Relaxed structures: Nb2MoZn

A uniaxial stress strained Nb2MoZn along [110]. Positive strain is tensile. The atoms and the rest of the lattice relaxed, so that the only stress is the imposed one.

Nb2MoZn (P4/mmm), relaxed in optB88-vdW (VASP):
{"group": "P4/mmm", "cell": {"a": 3.294, "c": 6.091}, "sites": [["Mo", "1c", 0.5, 0.5, 0], ["Nb", "2g", 0, 0, 0.2476], ["Zn", "1d", 0.5, 0.5, 0.5]]}

Nb2MoZn (P4/mmm), relaxed in BEEF-vdW (VASP):
{"group": "P4/mmm", "cell": {"a": 3.299, "c": 6.14}, "sites": [["Mo", "1c", 0.5, 0.5, 0], ["Nb", "2g", 0, 0, 0.2463], ["Zn", "1d", 0.5, 0.5, 0.5]]}

Nb2MoZn (P4/mmm), -0.75% uniaxial strain along [110], relaxed in r2SCAN (our DFT code):
{"group": "Cmmm", "cell": {"a": 4.606, "b": 4.649, "c": 6.112}, "sites": [["Mo", "2b", 0, 0.5, 0], ["Nb", "4k", 0, 0, 0.2469], ["Zn", "2c", 0, 0.5, 0.5]]}

Nb2MoZn (P4/mmm), -0.75% uniaxial strain along [110], relaxed in PBEsol (our DFT code):
{"group": "Cmmm", "cell": {"a": 4.576, "b": 4.618, "c": 6.051}, "sites": [["Mo", "2b", 0, 0.5, 0], ["Nb", "4k", 0, 0, 0.2474], ["Zn", "2c", 0, 0.5, 0.5]]}

Nb2MoZn (P4/mmm), -0.75% uniaxial strain along [110], relaxed in BEEF-vdW (VASP):
{"group": "Cmmm", "cell": {"a": 4.63, "b": 4.672, "c": 6.164}, "sites": [["Mo", "2b", 0, 0.5, 0], ["Nb", "4k", 0, 0, 0.2459], ["Zn", "2c", 0, 0.5, 0.5]]}

Nb2MoZn (P4/mmm), -0.75% uniaxial strain along [110], relaxed in HSE06 (our DFT code):
{"group": "Cmmm", "cell": {"a": 4.582, "b": 4.628, "c": 6.147}, "sites": [["Mo", "2b", 0, 0.5, 0], ["Nb", "4k", 0, 0, 0.244], ["Zn", "2c", 0, 0.5, 0.5]]}

Nb2MoZn (P4/mmm), -0.75% uniaxial strain along [110], relaxed in optB88-vdW (CP2K):
{"group": "Cmmm", "cell": {"a": 4.642, "b": 4.684, "c": 6.144}, "sites": [["Mo", "2b", 0, 0.5, 0], ["Nb", "4k", 0, 0, 0.2461], ["Zn", "2c", 0, 0.5, 0.5]]}

Nb2MoZn (P4/mmm), -1.5% uniaxial strain along [110], relaxed in r2SCAN (our DFT code):
{"group": "Cmmm", "cell": {"a": 4.571, "b": 4.657, "c": 6.135}, "sites": [["Mo", "2b", 0, 0.5, 0], ["Nb", "4k", 0, 0, 0.2466], ["Zn", "2c", 0, 0.5, 0.5]]}

Nb2MoZn (P4/mmm), -1.5% uniaxial strain along [110], relaxed in PBEsol (our DFT code):
{"group": "Cmmm", "cell": {"a": 4.541, "b": 4.625, "c": 6.075}, "sites": [["Mo", "2b", 0, 0.5, 0], ["Nb", "4k", 0, 0, 0.247], ["Zn", "2c", 0, 0.5, 0.5]]}

Nb2MoZn (P4/mmm), -1.5% uniaxial strain along [110], relaxed in BEEF-vdW (VASP):
{"group": "Cmmm", "cell": {"a": 4.595, "b": 4.678, "c": 6.189}, "sites": [["Mo", "2b", 0, 0.5, 0], ["Nb", "4k", 0, 0, 0.2455], ["Zn", "2c", 0, 0.5, 0.5]]}

Nb2MoZn (P4/mmm), -1.5% uniaxial strain along [110], relaxed in HSE06 (our DFT code):
{"group": "Cmmm", "cell": {"a": 4.548, "b": 4.638, "c": 6.168}, "sites": [["Mo", "2b", 0, 0.5, 0], ["Nb", "4k", 0, 0, 0.2436], ["Zn", "2c", 0, 0.5, 0.5]]}

Nb2MoZn (P4/mmm), -2.25% uniaxial strain along [110], relaxed in r2SCAN (our DFT code):
{"group": "Cmmm", "cell": {"a": 4.536, "b": 4.666, "c": 6.158}, "sites": [["Mo", "2b", 0, 0.5, 0], ["Nb", "4k", 0, 0, 0.2462], ["Zn", "2c", 0, 0.5, 0.5]]}

Nb2MoZn (P4/mmm), -2.25% uniaxial strain along [110], relaxed in PBEsol (our DFT code):
{"group": "Cmmm", "cell": {"a": 4.507, "b": 4.631, "c": 6.101}, "sites": [["Mo", "2b", 0, 0.5, 0], ["Nb", "4k", 0, 0, 0.2465], ["Zn", "2c", 0, 0.5, 0.5]]}

Nb2MoZn (P4/mmm), -2.25% uniaxial strain along [110], relaxed in optB88-vdW (VASP):
{"group": "Cmmm", "cell": {"a": 4.554, "b": 4.68, "c": 6.167}, "sites": [["Mo", "2b", 0, 0.5, 0], ["Nb", "4k", 0, 0, 0.2463], ["Zn", "2c", 0, 0.5, 0.5]]}

Nb2MoZn (P4/mmm), -2.25% uniaxial strain along [110], relaxed in BEEF-vdW (VASP):
{"group": "Cmmm", "cell": {"a": 4.56, "b": 4.684, "c": 6.216}, "sites": [["Mo", "2b", 0, 0.5, 0], ["Nb", "4k", 0, 0, 0.2451], ["Zn", "2c", 0, 0.5, 0.5]]}

Nb2MoZn (P4/mmm), -2.25% uniaxial strain along [110], relaxed in HSE06 (our DFT code):
{"group": "Cmmm", "cell": {"a": 4.513, "b": 4.647, "c": 6.189}, "sites": [["Mo", "2b", 0, 0.5, 0], ["Nb", "4k", 0, 0, 0.2431], ["Zn", "2c", 0, 0.5, 0.5]]}

Nb2MoZn (P4/mmm), -2.25% uniaxial strain along [110], other dimensions held, relaxed in r2SCAN (our DFT code):
{"group": "Cmmm", "cell": {"a": 4.536, "b": 4.641, "c": 6.091}, "sites": [["Mo", "2b", 0, 0.5, 0], ["Nb", "4k", 0, 0, 0.2475], ["Zn", "2c", 0, 0.5, 0.5]]}

Nb2MoZn (P4/mmm), -2.25% uniaxial strain along [110], other dimensions held, relaxed in PBEsol (our DFT code):
{"group": "Cmmm", "cell": {"a": 4.507, "b": 4.611, "c": 6.028}, "sites": [["Mo", "2b", 0, 0.5, 0], ["Nb", "4k", 0, 0, 0.248], ["Zn", "2c", 0, 0.5, 0.5]]}

Nb2MoZn (P4/mmm), -2.25% uniaxial strain along [110], other dimensions held, relaxed in BEEF-vdW (VASP):
{"group": "Cmmm", "cell": {"a": 4.56, "b": 4.665, "c": 6.14}, "sites": [["Mo", "2b", 0, 0.5, 0], ["Nb", "4k", 0, 0, 0.2466], ["Zn", "2c", 0, 0.5, 0.5]]}

Nb2MoZn (P4/mmm), -2.25% uniaxial strain along [110], other dimensions held, relaxed in HSE06 (our DFT code):
{"group": "Cmmm", "cell": {"a": 4.513, "b": 4.617, "c": 6.13}, "sites": [["Mo", "2b", 0, 0.5, 0], ["Nb", "4k", 0, 0, 0.2444], ["Zn", "2c", 0, 0.5, 0.5]]}
